Relaxed structures: Lu2ScAlO6

Shear strain was applied to Lu2ScAlO6 between [1-100] and [0001]. The strain is the decrease of the right angle between them, in hundredths of a radian. Indices refer to the conventional cell of the ordered crystal (R-3). Only the atoms relaxed in the strained cells.

Lu2ScAlO6 (R-3), +0.75% shear strain between [1-100] and [0001], relaxed in PBEsol (VASP):
{"group": "P-1", "cell": {"a": 5.366, "b": 5.395, "c": 5.395, "alpha": 60.48, "beta": 60.66, "gamma": 60.66}, "sites": [["Al", "1h", 0.5, 0.5, 0.5], ["Lu", "2i", 0.2737, 0.2749, 0.2751], ["O", "2i", 0.1583, 0.3653, 0.7172], ["O", "2i", 0.2797, 0.8425, 0.6342], ["O", "2i", 0.3673, 0.7173, 0.1568], ["Sc", "1a", 0, 0, 0]]}

Lu2ScAlO6 (R-3), +1.5% shear strain between [1-100] and [0001], relaxed in PBEsol (VASP):
{"group": "P-1", "cell": {"a": 5.347, "b": 5.404, "c": 5.404, "alpha": 60.37, "beta": 60.72, "gamma": 60.72}, "sites": [["Al", "1h", 0.5, 0.5, 0.5], ["Lu", "2i", 0.2728, 0.2752, 0.2756], ["O", "2i", 0.159, 0.3645, 0.7162], ["O", "2i", 0.2778, 0.8426, 0.6345], ["O", "2i", 0.3684, 0.7165, 0.1561], ["Sc", "1a", 0, 0, 0]]}

Lu2ScAlO6 (R-3), +2.25% shear strain between [1-100] and [0001], relaxed in PBEsol (VASP):
{"group": "P-1", "cell": {"a": 5.328, "b": 5.414, "c": 5.414, "alpha": 60.25, "beta": 60.78, "gamma": 60.78}, "sites": [["Al", "1h", 0.5, 0.5, 0.5], ["Lu", "2i", 0.2719, 0.2754, 0.2761], ["O", "2i", 0.1597, 0.3638, 0.7152], ["O", "2i", 0.2759, 0.8426, 0.6349], ["O", "2i", 0.3696, 0.7156, 0.1554], ["Sc", "1a", 0, 0, 0]]}
